RbAuI2 (P63/mmc)

This crystal was built from KAuCl2 (P63/mmc) by replacing Cl by I, then replacing K by Rb.

Structure relaxed by r2SCAN in our DFT code. Also run on that structure: the hybrid HSE06 (VASP). Relaxed separately: PBEsol (our DFT code) and the machine-learned potential PET-OMAD-S.

Computing times, on virtual CPUs of a shared AMD EPYC server
Method | k-points | One run
r2SCAN (our DFT code) | 6×6×2 | 65 s on 1 CPU
PBEsol (our DFT code) | 6×6×2 | 38 s on 1 CPU
MS2 (GPAW) | 6×6×2 | not given
rMGGAC (VASP) | 6×6×2 | not given
r2SCAN0 (our DFT code) | 3×3×1 | 74 s on 2 CPUs
HSE06 (VASP) | 3×3×1 | not given
PET-OMAD-S | n/a | under 1 s on 1 CPU
One run is the wall time to compute the 8-atom cell from scratch, at fixed geometry with those k-points, plus any analysis of its bands, orbitals and charges, which differs between methods.

Spin-orbit coupling is left out of the properties listed below, though the crystal holds I. The formation energy's elemental references include the I2 molecule.

Hexagonal, P63/mmc (No. 194), with a = 5.913 Å, c = 16.211 Å
I 4f (1/3, 2/3, 0.0923)
Rb 2a (0, 0, 0)
Au 2c (1/3, 2/3, 1/4)

Rb has 6 I at 3.73 Å.

Property | r2SCAN | HSE06 | PBEsol | PET-OMAD-S
Band gap (eV) | 3.50 | 4.16 | 3.06 | n/a
Formation energy (eV/atom) | −0.960 | n/a | −0.834 | −0.762
Volume per atom (Å³) | 61.35 | n/a | 59.45 | 60.10
Mean static permittivity | 3.6 | n/a | 4.0 | n/a
Bulk modulus (GPa) | n/a | n/a | 7 | 10
Harmonic-mean electron mass (m_e) | 0.557 | n/a | 0.550 | n/a
Mean electronic permittivity | 2.51 | n/a | 2.68 | n/a
Shear modulus (GPa) | n/a | n/a | 1 | 3
Highest TO phonon at Γ (cm⁻¹) | 205 | n/a | 212 | 213

In r2SCAN the gap is direct; the valence edge is mainly I p and Au d.

At 0 K, r2SCAN finds a vibration that is very soft or unstable, though PBEsol finds no imaginary vibration at the zone centre.